Relaxed structures: Nb4VB6

In Nb4VB6, every V atom was replaced by Cr, Zr or W. Each began in the structure of Nb4VB6, and the atoms and the lattice relaxed within its symmetry.

Nb4CrB6 (Cmmm), spin-polarized, relaxed in PBEsol (GPAW):
{"group": "Cmmm", "cell": {"a": 3.102, "b": 22.328, "c": 3.248}, "sites": [["B", "4i", 0, 0.2731, 0], ["B", "4j", 0, 0.0781, 0.5], ["B", "4j", 0, 0.4624, 0.5], ["Cr", "2a", 0, 0, 0], ["Nb", "4i", 0, 0.3881, 0], ["Nb", "4j", 0, 0.193, 0.5]]}

Nb4ZrB6 (Cmmm), relaxed in PBEsol (GPAW):
{"group": "Cmmm", "cell": {"a": 3.153, "b": 22.824, "c": 3.323}, "sites": [["B", "4i", 0, 0.2723, 0], ["B", "4j", 0, 0.0833, 0.5], ["B", "4j", 0, 0.459, 0.5], ["Nb", "4i", 0, 0.3842, 0], ["Nb", "4j", 0, 0.1949, 0.5], ["Zr", "2a", 0, 0, 0]]}

Nb4WB6 (Cmmm), relaxed in PBEsol (GPAW):
{"group": "Cmmm", "cell": {"a": 3.132, "b": 22.519, "c": 3.26}, "sites": [["B", "4i", 0, 0.2733, 0], ["B", "4j", 0, 0.0812, 0.5], ["B", "4j", 0, 0.461, 0.5], ["Nb", "4i", 0, 0.3866, 0], ["Nb", "4j", 0, 0.1939, 0.5], ["W", "2a", 0, 0, 0]]}

Nb4ZrB6 (Cmmm), held on the lattice of Nb4VB6, relaxed in r2SCAN (VASP):
{"group": "Cmmm", "cell": {"a": 3.121, "b": 22.592, "c": 3.262}, "sites": [["B", "4i", 0, 0.2723, 0], ["B", "4j", 0, 0.0833, 0.5], ["B", "4j", 0, 0.4591, 0.5], ["Nb", "4i", 0, 0.384, 0], ["Nb", "4j", 0, 0.1947, 0.5], ["Zr", "2a", 0, 0, 0]]}

Nb4ZrB6 (Cmmm), held on the lattice of Nb4VB6, relaxed in PBEsol (GPAW):
{"group": "Cmmm", "cell": {"a": 3.107, "b": 22.467, "c": 3.239}, "sites": [["B", "4i", 0, 0.2724, 0], ["B", "4j", 0, 0.0834, 0.5], ["B", "4j", 0, 0.4591, 0.5], ["Nb", "4i", 0, 0.3839, 0], ["Nb", "4j", 0, 0.1947, 0.5], ["Zr", "2a", 0, 0, 0]]}
